YAg2Si2 (I4/mmm)

This crystal was derived from YAu2Si2 (I4/mmm) by replacing Au by Ag.

Method
We optimised the atoms and lattice with plane-wave r2SCAN in our DFT code, keeping the symmetry. For comparison we relaxed it with PBEsol (our DFT code).

Computing times, on virtual CPUs of a shared AMD EPYC server
Method | k-points | One run
r2SCAN (our DFT code) | 10×10×10 | 38 s on 1 CPU
PBEsol (our DFT code) | 10×10×10 | 31 s on 1 CPU
MS2 (GPAW) | 10×10×10 | not given
HSE06 (our DFT code) | 8×8×8 | 48 s on 4 CPUs
One run is the wall time to compute the 5-atom cell from scratch, at fixed geometry with those k-points, plus any analysis of its bands, orbitals and charges, which differs between methods.

The plasma energy is the unscreened one, from the bands' slopes on the Fermi surface, which was sampled on a fine grid of its own, and not on the k-mesh. It is not the plasmon's energy, which is shifted by transitions between bands. Among metals that have been measured, Drude fits to optical data mostly come within 10% of such values for simple and noble metals. They are up to about 40% lower for transition metals and their compounds, and lower still for strongly correlated ones. The mean over directions is a root mean square. The resistivity is only the part that phonons cause in a perfect, ordered crystal, by the Boltzmann equation with harmonic phonons and no thermal expansion. In tests, half of 74 compounds measured 1.1 to 2 times r2SCAN's value, or 1.2 to 2.1 times PBEsol's, in part from their defects. A quarter measured more, carbides often several times as much, and a few about a third less than was computed. The mean over directions is the inverse of the mean conductivity, and is near a polycrystal's value.

Structure
The crystal is tetragonal (I4/mmm). Its primitive cell in JSON:
{"lattice_angstrom": [[0.0, -4.1381, 0.0], [-4.1381, 0.0, 0.0], [2.0691, -2.0691, -5.3669]], "species": ["Si", "Si", "Y", "Ag", "Ag"], "fractional": [[0.3936, 0.6064, 0.2128], [0.6064, 0.3936, 0.7872], [0.0, 0.0, 0.0], [0.75, 0.75, 0.5], [0.25, 0.25, 0.5]]}

Properties
Formation energy (eV/atom): r2SCAN gives −0.427, PBEsol gives −0.487
Volume per atom (Å³): r2SCAN gives 18.38, PBEsol gives 17.86
Resistivity from phonons at 300 K (mean over directions), in μΩ cm: r2SCAN gives 11.7, PBEsol gives 11.0
Drude plasma energy (mean over directions), in eV: r2SCAN gives 4.44, PBEsol gives 4.38

It has no band gap in r2SCAN. It has none in HSE06 either.

Stability
At 0 K, r2SCAN finds no imaginary vibration in a supercell of 135 atoms.